Relaxed structures: CoGa3

In CoGa3, every Ga atom was replaced by Al, Zn, Ge or In. Each began in the structure of CoGa3, and the atoms and the lattice relaxed within its symmetry.

CoGe3 (P42/mnm), unstable to distortion according to a learned potential, relaxed in PBE (GPAW):
{"group": "P4_2/mnm", "cell": {"a": 6.603, "c": 6.374}, "sites": [["Co", "4g", 0.2191, 0.7809, 0], ["Ge", "4c", 0, 0.5, 0], ["Ge", "8j", 0.1328, 0.1328, 0.2085]]}

CoIn3 (P42/mnm), relaxed in PBE (GPAW):
{"group": "P4_2/mnm", "cell": {"a": 6.874, "c": 7.139}, "sites": [["Co", "4g", 0.1518, 0.8482, 0], ["In", "4c", 0, 0.5, 0], ["In", "8j", 0.1543, 0.1543, 0.2431]]}

CoAl3 (P42/mnm), held on the lattice of CoGa3, relaxed in PBE (GPAW):
{"group": "P4_2/mnm", "cell": {"a": 6.274, "c": 6.487}, "sites": [["Al", "4c", 0, 0.5, 0], ["Al", "8j", 0.1558, 0.1558, 0.2423], ["Co", "4g", 0.1508, 0.8492, 0]]}
